Computed properties of GeBiTe3 (P21/m)

The starting structure is a calculated one from the Alexandria database (agm003713672).

r2SCAN+rVV10: meta-GGA DFT (our DFT code), gave the structure
rVV10: plane-wave DFT (our DFT code), relaxed for itself
LDA: plane-wave DFT (VASP), relaxed for itself

Computing times, on virtual CPUs of a shared AMD EPYC server
Method | k-points | One run
r2SCAN+rVV10 (our DFT code) | 7×4×3 | 70 s on 2 CPUs
r2SCAN+rVV10 (VASP) | 7×4×3 | not given
rVV10 (our DFT code) | 7×4×3 | 58 s on 1 CPU
LDA (VASP) | 7×4×3 | not given
r2SCAN (our DFT code) | 7×4×3 | 95 s on 4 CPUs
MS-B86bl (VASP) | 7×4×3 | not given
HSE06 (our DFT code) | 7×4×3 | 1.8 min on 6 CPUs
One run is the wall time to compute the 10-atom cell from scratch, at fixed geometry with those k-points, plus any analysis of its bands, orbitals and charges, which differs between methods.

The density of states is a broadened average over interpolated bands, and can be 20% or more from the value at the Fermi level itself.

data_GeBiTe3
_symmetry_space_group_name_H-M 'P21/m'
_symmetry_Int_Tables_number 11
_cell_length_a 7.208
_cell_length_b 4.197
_cell_length_c 10.42
_cell_angle_alpha 90
_cell_angle_beta 99.28
_cell_angle_gamma 90
loop_
_atom_site_label
_atom_site_fract_x
_atom_site_fract_y
_atom_site_fract_z
Ge1 0.3353 0.25 0.7733
Te1 0.0167 0.75 0.3625
Te2 0.5296 0.25 0.3633
Te3 0.7309 0.25 0.0176
Bi1 0.1378 0.25 0.1758

Property | Method and value
Formation energy (eV/atom) | r2SCAN+rVV10 gives −0.105, rVV10 gives −0.109, LDA gives −0.106
Volume per atom (Å³) | r2SCAN+rVV10 gives 31.11, rVV10 gives 32.75, LDA gives 29.32
Density of states at E_F (states/eV per atom) | r2SCAN+rVV10 gives 0.48, rVV10 gives 0.61, LDA gives 0.53
Highest phonon at Γ (cm⁻¹) | rVV10 gives 158

It has no band gap in r2SCAN+rVV10, and the states at the Fermi level are mainly Te p. It has none in HSE06 either.

At 0 K, rVV10 finds almost no stiffness against one strain.